Relaxed structures: Zr3GeO8

In Zr3GeO8, every Ge atom was replaced by Ti or Hf. Each began in the structure of Zr3GeO8, and the atoms and the lattice relaxed within its symmetry.

Zr3HfO8 (I-42m), held on the lattice of Zr3GeO8, relaxed in PBE (VASP) (doubtful):
{"group": "I-42m", "cell": {"a": 5.049, "c": 10.584}, "sites": [["Hf", "2a", 0, 0, 0], ["O", "8i", 0.2485, 0.2485, 0.0974], ["O", "8i", 0.2498, 0.2498, 0.8484], ["Zr", "2b", 0, 0, 0.5], ["Zr", "4d", 0, 0.5, 0.25]]}
